Computed properties of Mg4HfGe3O12 (P-1)

This crystal was modelled from CaGeO3 (Pnma) by replacing 25% of the Ge by Hf in an ordered pattern, then replacing Ca by Mg.

Structure relaxed by PBEsol in our DFT code. Also run on that structure: G0W0@HSE06 (VASP). Relaxed separately: the machine-learned potential MACE-MPA-0.

Computing times, on virtual CPUs of a shared AMD EPYC server
Method | k-points | One run
PBEsol (our DFT code) | 4×3×4 | 34 s on 1 CPU
r2SCAN (our DFT code) | 4×3×4 | 28 s on 1 CPU
HLE17 (VASP) | 4×3×4 | not given
HSE06 (our DFT code) | 2×2×2 | 42 s on 1 CPU
DD-RSH-CAM (VASP) | 2×2×2 | not given
G0W0@HSE06 (VASP) | 2×2×2 | not given
evGW0@r2SCAN (VASP) | 2×2×2 | not given
G0W0+BSE (VASP) | 4×3×4 | not given
MACE-MPA-0 | n/a | under 1 s on 1 CPU
One run is the wall time to compute the 20-atom cell from scratch, at fixed geometry with those k-points, plus any analysis of its bands, orbitals and charges, which differs between methods. One run of DD-RSH-CAM (VASP) leaves out the run for its permittivity. The time of a method with +BSE in its name includes its semilocal bands and screening, but not the run whose gap it borrows.

The G0W0@HSE06 gap is rough, as its basis and k-mesh aren't fully converged.

data_Mg4HfGe3O12
_symmetry_space_group_name_H-M 'P-1'
_symmetry_Int_Tables_number 2
_cell_length_a 5.043
_cell_length_b 5.236
_cell_length_c 7.409
_cell_angle_alpha 91.89
_cell_angle_beta 90.43
_cell_angle_gamma 90.12
loop_
_atom_site_label
_atom_site_fract_x
_atom_site_fract_y
_atom_site_fract_z
O1 0.3721 0.4391 0.2555
O2 0.1219 0.9406 0.2642
O3 0.3075 0.2019 0.5664
O4 0.1938 0.7015 0.5669
O5 0.8087 0.3318 0.0658
O6 0.3388 0.1908 0.9349
Mg1 0.5103 0.0571 0.2623
Mg2 0.0149 0.4466 0.7352
Hf1 0 0 0
Ge1 0.5 0.5 0
Ge2 0.5 0.5 0.5
Ge3 0 0 0.5

Property | Method and value
Band gap (eV) | PBEsol gives 3.28, G0W0@HSE06 gives 6.16
Formation energy (eV/atom) | PBEsol gives −2.381, MACE-MPA-0 gives −2.448
Volume per atom (Å³) | PBEsol gives 9.78, MACE-MPA-0 gives 10.04
Bulk modulus (GPa) | PBEsol gives 192, MACE-MPA-0 gives 180

In PBEsol the gap is nearly direct; the valence edge is mainly O p; the conduction edge is mainly Ge s, O s and O p. The self-consistent evGW0@r2SCAN in the program VASP gives a band gap of 5.95 eV. Excitons were added by the Bethe-Salpeter equation (G0W0+BSE, in VASP), on r2SCAN bands moved rigidly to the gap of G0W0@HSE06. The equation's k-mesh and limited bands can put its refractive index 5% off, or 10% near the absorption edge. Too narrow a borrowed gap puts the excitons too low by as much, and an index too high. In G0W0+BSE, the mean refractive index at 589 nm is 1.91.

At 0 K, PBEsol finds it unstable, with imaginary vibration at the zone centre (down to 65i cm⁻¹).